Tetragonal CaOsO2Te from first principles

CaOsO2Te was modelled from CaRuO2S (P4/mmm; itself made from CaRuO3 by substitution) by replacing Ru by Os, then replacing S by Te.

Method
We optimised the atoms and lattice with plane-wave PBE in Quantum ESPRESSO, keeping the symmetry. For comparison we relaxed it with the machine-learned potential SevenNet-0.

Computing times, on virtual CPUs of a shared server
Method | k-points | One run
PBE (Quantum ESPRESSO) | 9×9×7 | 2.3 min on 8 CPUs
SevenNet-0 | n/a | under 1 s on 1 CPU
One run is the wall time to compute the 5-atom cell from scratch, at fixed geometry with those k-points, plus any analysis of its bands, orbitals and charges, which differs between methods.

A machine-learned potential finds that this structure, once disturbed, distorts and gains at least 325 meV per atom. The density of states is a broadened average over interpolated bands, and can be 20% or more from the value at the Fermi level itself. Bulk CaOsO2Te was computed with parallel spins. At its relaxed geometry under PBE, one antiparallel start ends within 15 meV per magnetic atom, so the true order is left open.

Structure
The crystal is tetragonal (P4/mmm). Its primitive cell in extended XYZ format, in Å:
5
Lattice="3.9799 0 0 0 3.9799 0 0 0 5.8501" pbc="T T T"
O 0 1.99 2.925
O 1.99 0 2.925
Te 1.99 1.99 0
Ca 0 0 0
Os 1.99 1.99 2.925

Properties
Property | PBE | SevenNet-0
Formation energy (eV/atom) | −0.784 | −0.900
Spin moment per atom (μB) | 0.03 | n/a
Volume per atom (Å³) | 18.53 | 18.13
Density of states at E_F (states/eV per atom) | 0.47 | n/a

It has no band gap in PBE, and the states at the Fermi level are mainly Os d and O p.

Stability
At 0 K, SevenNet-0 finds it unstable, with imaginary vibration at the zone centre (down to 202i cm⁻¹).